Relaxed structures: Ge3Si5

One point defect at a time was put into strained Ge3Si5: Si vacancy (next to 4 Si); Ge vacancy (site 1 of 2); Si interstitial. The perfect cell has 32 atoms. Its lattice was held, and the atoms relaxed.

Ge3Si5 (Amm2), under +4.5% of biaxial strain in the (001) plane, relaxed in PBEsol (GPAW):
{"group": "Amm2", "cell": {"a": 4.077, "b": 8.146, "c": 10.643}, "sites": [["Ge", "2a", 0, 0, 0.7499], ["Ge", "4e", 0.5, 0.2499, 0.4999], ["Si", "2a", 0, 0, 0.25], ["Si", "2b", 0.5, 0, 0.1282], ["Si", "2b", 0.5, 0, 0.625], ["Si", "4d", 0, 0.2468, 0.3736]]}

A neutral Si vacancy (next to 4 Si) in Ge3Si5 (Amm2), under +4.5% of biaxial strain in the (001) plane, 32-atom cell, spin-polarized, relaxed in PBEsol (GPAW):
{"group": "Cmm2", "cell": {"a": 8.155, "b": 16.293, "c": 10.643}, "sites": [["Ge", "2a", 0, 0, 0.2506], ["Ge", "2b", 0, 0.5, 0.2512], ["Ge", "4e", 0, 0.2504, 0.7508], ["Ge", "8f", 0.2444, 0.1238, 0.5058], ["Ge", "8f", 0.2471, 0.1221, 0.9946], ["Si", "2b", 0, 0.5, 0.7488], ["Si", "4c", 0.25, 0.25, 0.3745], ["Si", "4c", 0.25, 0.25, 0.8762], ["Si", "4d", 0.2414, 0, 0.8539], ["Si", "4d", 0.2489, 0, 0.3772], ["Si", "4e", 0, 0.1184, 0.6438], ["Si", "4e", 0, 0.1263, 0.1257], ["Si", "4e", 0, 0.2516, 0.2495], ["Si", "4e", 0, 0.3757, 0.1224], ["Si", "4e", 0, 0.3769, 0.625]]}

A neutral Ge vacancy (site 1 of 2) in Ge3Si5 (Amm2), under +4.5% of biaxial strain in the (001) plane, 32-atom cell, spin-polarized, relaxed in PBEsol (GPAW):
{"group": "Cmm2", "cell": {"a": 8.155, "b": 16.293, "c": 10.643}, "sites": [["Ge", "2b", 0, 0.5, 0.2506], ["Ge", "4e", 0, 0.2528, 0.7493], ["Ge", "8f", 0.244, 0.1235, 0.007], ["Ge", "8f", 0.2453, 0.1213, 0.4934], ["Si", "2a", 0, 0, 0.7511], ["Si", "2b", 0, 0.5, 0.7511], ["Si", "4c", 0.25, 0.25, 0.3736], ["Si", "4c", 0.25, 0.25, 0.8787], ["Si", "4d", 0.2302, 0, 0.3513], ["Si", "4d", 0.2487, 0, 0.8745], ["Si", "4e", 0, 0.1211, 0.1463], ["Si", "4e", 0, 0.1232, 0.6264], ["Si", "4e", 0, 0.2506, 0.2517], ["Si", "4e", 0, 0.3736, 0.1258], ["Si", "4e", 0, 0.38, 0.6202]]}

A neutral Si interstitial in Ge3Si5 (Amm2), under +4.5% of biaxial strain in the (001) plane, 32-atom cell, relaxed in PBEsol (GPAW):
{"group": "Cmm2", "cell": {"a": 8.155, "b": 16.293, "c": 10.643}, "sites": [["Ge", "2a", 0, 0, 0.2591], ["Ge", "2b", 0, 0.5, 0.25], ["Ge", "4e", 0, 0.2499, 0.75], ["Ge", "8f", 0.2449, 0.373, 0.0001], ["Ge", "8f", 0.2497, 0.3747, 0.5007], ["Si", "2a", 0, 0, 0.7463], ["Si", "2a", 0, 0, 0.9931], ["Si", "2b", 0, 0.5, 0.7438], ["Si", "4c", 0.25, 0.25, 0.3727], ["Si", "4c", 0.25, 0.25, 0.8735], ["Si", "4d", 0.2438, 0.5, 0.8679], ["Si", "4d", 0.2459, 0.5, 0.3777], ["Si", "4e", 0, 0.1242, 0.6256], ["Si", "4e", 0, 0.1271, 0.1281], ["Si", "4e", 0, 0.2518, 0.2532], ["Si", "4e", 0, 0.3733, 0.1286], ["Si", "4e", 0, 0.3754, 0.6251]]}
